Computed properties of InCuGa2Te4 (I-42m)

InCuGa2Te4 was derived from AgCuGa2Te4 (I-42m) by replacing Ag by In.

The geometry is from r2SCAN (our DFT code, 500 eV cutoff) under symmetry constraints. Values from PBEsol (our DFT code) and the machine-learned potential PET-OMat-S follow a separate relaxation.

Computing times, on virtual CPUs of a shared AMD EPYC server
Method | k-points | One run
r2SCAN (our DFT code) | 8×8×8 | 4.5 min on 2 CPUs
r2SCAN (GPAW) | 8×8×8 | not given
PBEsol (our DFT code) | 8×8×8 | 3.1 min on 1 CPU
HSE06 (our DFT code) | 5×5×5 | 2.6 min on 6 CPUs
PET-OMat-S | n/a | under 1 s on 1 CPU
One run is the wall time to compute the 8-atom cell from scratch, at fixed geometry with those k-points, plus any analysis of its bands, orbitals and charges, which differs between methods.

A machine-learned potential finds that this structure, once disturbed, distorts and gains at least 23 meV per atom. The density of states is a broadened average over interpolated bands, and can be 20% or more from the value at the Fermi level itself.

Formation energy (eV/atom): r2SCAN gives −0.193, PBEsol gives −0.095, PET-OMat-S gives −0.171
Volume per atom (Å³): r2SCAN gives 31.45, PBEsol gives 30.64, PET-OMat-S gives 33.14
Density of states at E_F (states/eV per atom): r2SCAN gives 0.52, PBEsol gives 0.56

It has no band gap in r2SCAN.

At 0 K, PET-OMat-S finds it unstable against strain.

data_InCuGa2Te4
_symmetry_space_group_name_H-M 'I-42m'
_symmetry_Int_Tables_number 121
_cell_length_a 6.66
_cell_length_b 6.66
_cell_length_c 11.343
_cell_angle_alpha 90
_cell_angle_beta 90
_cell_angle_gamma 90
loop_
_atom_site_label
_atom_site_fract_x
_atom_site_fract_y
_atom_site_fract_z
Cu1 0 0 0.5
Ga1 0 0.5 0.25
In1 0 0 0
Te1 0.2702 0.2702 0.127